Relaxed structures: Pt2Si

In Pt2Si, one Si atom in 9 (9-fold site) was replaced by Ge or Sb. All runs used one cell of 27 atoms, in which the atoms and the lattice relaxed.

Ge substituting for Si (9-fold site) in Pt2Si (P31m), 1 in 9, relaxed in PBEsol (VASP):
{"group": "R3m", "cell": {"a": 11.313, "c": 10.582}, "sites": [["Ge", "3a", 0, 0, 0.8335], ["Pt", "9b", 0.091, 0.182, 0.3328], ["Pt", "9b", 0.0947, 0.1895, 0.6644], ["Pt", "9b", 0.0953, 0.1905, 0.001], ["Pt", "9b", 0.2048, 0.4097, 0.4978], ["Pt", "9b", 0.2064, 0.4128, 0.1682], ["Pt", "9b", 0.2067, 0.4134, 0.832], ["Si", "3a", 0, 0, 0.1629], ["Si", "3a", 0, 0, 0.5025], ["Si", "18c", 0.0013, 0.3359, 0.002]]}

Sb substituting for Si (9-fold site) in Pt2Si (P31m), 1 in 9, relaxed in PBEsol (VASP):
{"group": "R3m", "cell": {"a": 11.483, "c": 10.5}, "sites": [["Pt", "9b", 0.0896, 0.1792, 0.3358], ["Pt", "9b", 0.0991, 0.1982, 0.6671], ["Pt", "9b", 0.102, 0.2039, 0.0063], ["Pt", "9b", 0.2029, 0.4058, 0.4974], ["Pt", "9b", 0.2088, 0.4175, 0.1745], ["Pt", "9b", 0.2099, 0.4197, 0.833], ["Sb", "3a", 0, 0, 0.8403], ["Si", "3a", 0, 0, 0.1604], ["Si", "3a", 0, 0, 0.5088], ["Si", "18c", 0.0034, 0.3412, 0.9914]]}
